Relaxed structures: Ti4VO8

In Ti4VO8, one Ti atom in 8 (site 3 of 3) was replaced by Mn or Co. All runs used one cell of 26 atoms, in which the atoms and the lattice relaxed.

Mn substituting for Ti (site 3 of 3) in Ti4VO8 (C2/m), 1 in 8, spin-polarized, relaxed in r2SCAN (doubtful: the run may have ended in a false, metastable or unconverged electronic or spin state):
26
Lattice="4.9476 2.8885 0.0169 4.9884 -2.9579 -0.0052 1.5026 -2.9689 -9.5238" pbc="T T T"
O 8.356 -3.062 -8.432
O 3.212 -2.969 -8.393
O 5.559 -1.503 -8.359
O 5.616 -4.479 -8.334
Ti 4.847 -2.98 -7.135
V 9.805 -3.012 -7.137
O 6.502 -2.97 -5.915
O 9.049 -1.551 -5.939
O 4.085 -1.482 -5.945
O 6.326 -0.052 -5.853
Ti 0.751 -1.484 -4.762
Ti 5.719 -1.519 -4.756
Ti 3.225 -0.04 -4.753
O 5.113 -2.986 -3.66
O 7.353 -1.556 -3.567
O 2.39 -1.487 -3.573
O 4.936 -0.068 -3.597
Ti 6.591 -0.058 -2.377
V 1.634 -0.026 -2.375
O 5.879 -1.535 -1.153
O 5.823 1.441 -1.178
O 8.226 -0.069 -1.119
O 3.082 0.024 -1.08
Ti 2.494 -1.479 -0.003
Ti 0 0 0
Mn 2.474 1.444 0.008

Mn substituting for Ti (site 3 of 3) in Ti4VO8 (C2/m), 1 in 8, spin-polarized, relaxed in PBEsol:
26
Lattice="4.9544 2.8767 -0.0021 4.9801 -2.9198 -0.0154 1.5226 -2.926 -9.3674" pbc="T T T"
O 8.368 -2.996 -8.269
O 5.661 -4.397 -8.22
O 3.208 -2.917 -8.242
O 5.586 -1.452 -8.222
Ti 4.845 -2.945 -7.06
V 9.813 -2.92 -7.04
O 9.038 -1.498 -5.861
O 4.096 -1.449 -5.863
O 6.516 -2.926 -5.836
O 6.347 -0.033 -5.812
Ti 0.761 -1.463 -4.684
Ti 5.729 -1.485 -4.692
Ti 3.239 -0.025 -4.685
O 5.11 -2.936 -3.572
O 2.42 -1.471 -3.524
O 7.361 -1.52 -3.522
O 4.941 -0.043 -3.549
V 1.644 -0.049 -2.344
Ti 6.613 -0.024 -2.325
O 5.872 -1.517 -1.163
O 5.796 1.428 -1.165
O 8.249 -0.052 -1.143
O 3.089 0.027 -1.116
Ti 2.49 -1.46 -0.008
Ti 0 0 0
Mn 2.477 1.438 -0.001

Co substituting for Ti (site 3 of 3) in Ti4VO8 (C2/m), 1 in 8, spin-polarized, relaxed in r2SCAN:
26
Lattice="4.9892 2.9213 0.0004 4.9984 -2.9366 -0.0048 1.5097 -2.9395 -9.4837" pbc="T T T"
O 5.637 -4.409 -8.323
O 3.214 -2.965 -8.326
O 8.364 -2.864 -8.294
O 5.698 -1.42 -8.245
V 9.815 -2.954 -7.174
Ti 4.85 -2.87 -7.221
O 6.514 -2.94 -5.863
O 9.153 -1.529 -5.933
O 4.11 -1.446 -5.914
O 6.346 -0.006 -5.837
Ti 0.755 -1.47 -4.742
Ti 5.749 -1.477 -4.744
Ti 3.249 -0.009 -4.742
O 5.151 -2.949 -3.651
O 7.387 -1.509 -3.574
O 2.345 -1.426 -3.555
O 4.983 -0.014 -3.625
Ti 6.648 -0.085 -2.268
V 1.682 0 -2.315
O 5.799 -1.535 -1.243
O 3.133 -0.09 -1.194
O 8.283 0.011 -1.162
O 5.86 1.454 -1.165
Ti 2.499 -1.468 -0.002
Ti 0 0 0
Co 2.495 1.461 0

Co substituting for Ti (site 3 of 3) in Ti4VO8 (C2/m), 1 in 8, spin-polarized, relaxed in PBEsol (doubtful):
26
Lattice="4.953 2.8763 -0.0147 4.984 -2.9286 -0.0166 1.5386 -2.9131 -9.3411" pbc="T T T"
O 5.625 -4.422 -8.164
O 3.22 -2.959 -8.202
O 8.35 -2.909 -8.161
O 5.733 -1.473 -8.188
Ti 4.861 -2.818 -7.079
V 4.79 -0.113 -7.087
O 9.116 -1.556 -5.884
O 6.517 -2.933 -5.814
O 4.064 -1.466 -5.815
O 6.309 -0.032 -5.821
Ti 0.769 -1.457 -4.671
Ti 5.738 -1.483 -4.686
Ti 3.246 -0.018 -4.678
O 5.166 -2.933 -3.551
O 7.412 -1.5 -3.557
O 4.958 -0.032 -3.559
O 2.36 -1.409 -3.489
V 6.686 -2.852 -2.285
Ti 6.615 -0.147 -2.293
O 5.743 -1.493 -1.185
O 3.126 -0.056 -1.211
O 8.255 -0.007 -1.171
O 5.851 1.457 -1.208
Ti 2.492 -1.464 -0.008
Ti 0 0 0
Co 2.477 1.438 -0.007
